Relaxed structures: K2Na2SeTe

In K2Na2SeTe, a fraction x of the K atoms was replaced by Cs. Every composition used one cell of 12 atoms with 4 of these sites, and the atoms and the lattice relaxed.

K2Na2SeTe (P4mm), relaxed in PBEsol (GPAW):
{"group": "P4mm", "cell": {"a": 4.831, "c": 7.99}, "sites": [["K", "1a", 0, 0, 0.296], ["K", "1b", 0.5, 0.5, 0.0022], ["Na", "2c", 0, 0.5, 0.6706], ["Se", "1a", 0, 0, 0.8806], ["Te", "1b", 0.5, 0.5, 0.4312]]}

K2Na2SeTe (P4mm), relaxed in mBEEF (VASP):
{"group": "P4mm", "cell": {"a": 4.895, "c": 7.959}, "sites": [["K", "1a", 0, 0, 0.0002], ["K", "1b", 0.5, 0.5, 0.2992], ["Na", "2c", 0, 0.5, 0.6694], ["Se", "1b", 0.5, 0.5, 0.8761], ["Te", "1a", 0, 0, 0.4369]]}

CsKNa2SeTe (P4mm), relaxed in PBEsol (GPAW):
{"group": "P4mm", "cell": {"a": 4.946, "c": 8.256}, "sites": [["Cs", "1a", 0, 0, 0.9998], ["K", "1b", 0.5, 0.5, 0.3066], ["Na", "2c", 0, 0.5, 0.6687], ["Se", "1b", 0.5, 0.5, 0.8658], ["Te", "1a", 0, 0, 0.4417]]}

CsKNa2SeTe (P4mm), relaxed in r2SCAN (GPAW):
{"group": "P4mm", "cell": {"a": 5.008, "c": 8.307}, "sites": [["Cs", "1b", 0.5, 0.5, 0.9988], ["K", "1a", 0, 0, 0.3085], ["Na", "2c", 0, 0.5, 0.6687], ["Se", "1a", 0, 0, 0.8616], ["Te", "1b", 0.5, 0.5, 0.445]]}

CsKNa2SeTe (P4mm), relaxed in mBEEF (VASP):
{"group": "P4mm", "cell": {"a": 5.004, "c": 8.371}, "sites": [["Cs", "1a", 0, 0, 0.9994], ["K", "1b", 0.5, 0.5, 0.3164], ["Na", "2c", 0, 0.5, 0.6672], ["Se", "1b", 0.5, 0.5, 0.8549], ["Te", "1a", 0, 0, 0.4461]]}

Cs2Na2SeTe (P4mm), relaxed in PBEsol (GPAW):
{"group": "P4mm", "cell": {"a": 5.081, "c": 8.325}, "sites": [["Cs", "1a", 0, 0, 0.9976], ["Cs", "1b", 0.5, 0.5, 0.3005], ["Na", "2c", 0, 0.5, 0.6698], ["Se", "1b", 0.5, 0.5, 0.8584], ["Te", "1a", 0, 0, 0.455]]}

Cs2Na2SeTe (P4mm), relaxed in mBEEF (VASP):
{"group": "P4mm", "cell": {"a": 5.168, "c": 8.419}, "sites": [["Cs", "1a", 0, 0, 0.3046], ["Cs", "1b", 0.5, 0.5, 0.9963], ["Na", "2c", 0, 0.5, 0.668], ["Se", "1a", 0, 0, 0.8509], ["Te", "1b", 0.5, 0.5, 0.4634]]}
